Computed properties of Re2S3Se (Pm)

Re2S3Se was derived from W2S3Se (Pm; itself made from WS2 by substitution) by replacing W by Re.

How was it computed?
We optimised the atoms and lattice with plane-wave PBE+D3(BJ) in GPAW, keeping the symmetry.

Computing times, on virtual CPUs of a shared server
Method | k-points | One run
PBE+D3(BJ) (GPAW) | 4×10×3 | 1.9 min on 8 CPUs
r2SCAN+rVV10 (VASP) | 4×10×3 | not given
One run is the wall time to compute the 12-atom cell from scratch, at fixed geometry with those k-points, plus any analysis of its bands, orbitals and charges, which differs between methods.

The density of states is a broadened average over interpolated bands, and can be 20% or more from the value at the Fermi level itself. The formation energy's elemental references include the S8 molecule.

Where are the atoms?
The crystal is monoclinic, Pm (No. 6), with a = 7.263 Å, b = 3.045 Å, c = 9.779 Å, β = 96.6°. Its sites are S 1a (0.803, 0, 0.587), 1a (0.022, 0, 0.233), 1b (0.607, 1/2, 0.331), 1b (0.229, 1/2, 0.507), 1b (0.099, 1/2, 0.821), 1b (0.744, 1/2, 0.014); Se 1a (0.491, 0, 0.748), 1a (0.336, 0, 0.072); Re 1a (0.988, 0, 0.981), 1a (0.478, 0, 0.483), 1b (0.773, 1/2, 0.775), 1b (0.281, 1/2, 0.273).

What does the calculation predict?
Method | Formation energy (eV/atom) | Volume per atom (Å³) | Density of states within 0.4 eV of E_F (states/eV per atom)
PBE+D3(BJ) | −0.423 | 17.90 | 0.30

It has no band gap in PBE+D3(BJ), and the states at the Fermi level are mainly Re d and S p.